Relaxed structures: HgSe

One point defect at a time was put into HgSe: Se vacancy; Hg-on-Se antisite. The perfect cell has 32 atoms. Its lattice was held, and the atoms relaxed.

HgSe (F-43m), relaxed in optB88-vdW (CP2K):
{"group": "F-43m", "cell": {"a": 6.295}, "sites": [["Hg", "4a", 0, 0, 0], ["Se", "4c", 0.25, 0.25, 0.25]]}

A neutral Se vacancy in HgSe (F-43m), 32-atom cell, relaxed in PBEsol (Quantum ESPRESSO):
31
Lattice="0 -8.6827 6.1396 0 -8.6827 -6.1396 8.6827 0 6.1396" pbc="T T T"
Hg 2.087 -6.675 -3.051
Se 0.032 -10.801 -1.587
Se 4.283 -10.797 -1.539
Se 4.285 -6.55 -1.492
Hg 0.175 -8.604 -0.033
Hg 4.301 -4.325 0.012
Hg 0.189 -4.285 0.059
Hg 4.45 -8.708 0.176
Hg 0.009 -12.519 0.361
Se 6.821 -8.697 1.321
Se 2.256 -13.129 1.512
Se 2.229 -8.649 1.613
Se 6.469 -4.366 1.596
Se 2.184 -4.651 1.738
Hg 2.191 -2.282 2.891
Hg 2.152 -10.923 3.002
Hg 6.486 -10.801 3.046
Hg 6.45 -6.707 3.005
Hg 6.534 -2.227 3.239
Hg 1.609 -6.751 3.63
Se 4.295 -6.583 4.534
Se 4.333 -10.849 4.602
Se 8.624 -6.456 4.6
Se 0.067 -10.814 4.662
Hg 0.26 -8.14 5.566
Hg 4.409 -4.37 5.954
Hg 4.41 -8.664 6.196
Se 2.14 -8.741 7.593
Se 6.534 -4.298 7.609
Se 6.62 -8.765 7.683
Hg 6.005 -6.523 8.84

A neutral Se vacancy in HgSe (F-43m), 32-atom cell, relaxed in optB88-vdW (CP2K):
31
Lattice="0 -8.903 6.2954 0 -8.903 -6.2954 8.903 0 6.2954" pbc="T T T"
Hg 2.123 -6.882 -3.106
Se 0.064 -11.089 -1.636
Se 4.366 -11.05 -1.577
Se 4.404 -6.752 -1.521
Hg 0.238 -8.812 -0.059
Hg 0.258 -4.344 0.046
Hg 0.02 -12.899 0.338
Hg 4.562 -8.951 0.26
Se 7.013 -8.971 1.379
Se 2.336 -13.504 1.53
Se 2.276 -8.831 1.706
Se 6.649 -4.506 1.654
Se 2.287 -4.789 1.763
Hg 2.264 -2.338 2.883
Hg 2.156 -11.236 3.009
Hg 6.569 -6.945 3.097
Hg 6.631 -11.198 3.224
Hg 6.694 -2.311 3.36
Hg 1.48 -6.756 3.725
Se 4.343 -6.764 4.629
Se 4.385 -11.07 4.721
Se 8.819 -6.597 4.72
Se 0.08 -11.033 4.789
Hg 0.119 -8.212 5.717
Hg 4.563 -4.487 6.057
Hg 4.54 -13.323 6.205
Hg 4.564 -8.828 6.415
Se 2.166 -8.947 7.739
Se 6.729 -4.424 7.79
Se 6.834 -9.006 7.891
Hg 6.216 -6.703 9.101

A neutral Hg-on-Se antisite in HgSe (F-43m), 32-atom cell, relaxed in PBEsol (Quantum ESPRESSO):
{"group": "I-43m", "cell": {"a": 12.279}, "sites": [["Hg", "2a", 0, 0, 0], ["Hg", "8c", 0.135, 0.135, 0.865], ["Hg", "24g", 0.1241, 0.3757, 0.6243], ["Se", "6b", 0, 0, 0.5], ["Se", "24g", 0.0019, 0.2509, 0.2509]]}

A neutral Hg-on-Se antisite in HgSe (F-43m), 32-atom cell, relaxed in optB88-vdW (CP2K):
{"group": "I-43m", "cell": {"a": 12.591}, "sites": [["Hg", "2a", 0, 0, 0], ["Hg", "8c", 0.137, 0.137, 0.863], ["Hg", "24g", 0.1231, 0.3756, 0.6244], ["Se", "6b", 0, 0, 0.5], ["Se", "24g", 0.0027, 0.2509, 0.2509]]}
